Relaxed structures: NaNbO3

In NaNbO3, a fraction x of the Na atoms was replaced by K. Every composition used one cell of 10 atoms with 2 of these sites, and the atoms and the lattice relaxed.

NaNbO3 (P4/mbm), unstable to distortion according to a learned potential, relaxed in PBEsol (Quantum ESPRESSO):
{"group": "P4/mbm", "cell": {"a": 5.48, "c": 3.956}, "sites": [["Na", "2c", 0, 0.5, 0.5], ["Nb", "2a", 0, 0, 0], ["O", "2b", 0, 0, 0.5], ["O", "4g", 0.1985, 0.3015, 0]]}

KNaNb2O6 (P4/mmm), unstable to distortion according to a learned potential, relaxed in PBEsol (Quantum ESPRESSO):
{"group": "P4/mmm", "cell": {"a": 5.608, "c": 3.964}, "sites": [["K", "1b", 0, 0, 0.5], ["Na", "1d", 0.5, 0.5, 0.5], ["Nb", "2f", 0, 0.5, 0], ["O", "2e", 0, 0.5, 0.5], ["O", "4j", 0.2519, 0.2519, 0]]}
